Relaxed structures: K

The crystal structure of K was changed from bcc to hcp, fcc or R-3m. The composition was held, and the atoms and the lattice relaxed within each structure's symmetry.

K (R-3m), relaxed in PBEsol (VASP):
{"group": "R-3m", "cell": {"a": 4.68, "c": 33.721}, "sites": [["K", "3a", 0, 0, 0], ["K", "6c", 0, 0, 0.2222]]}
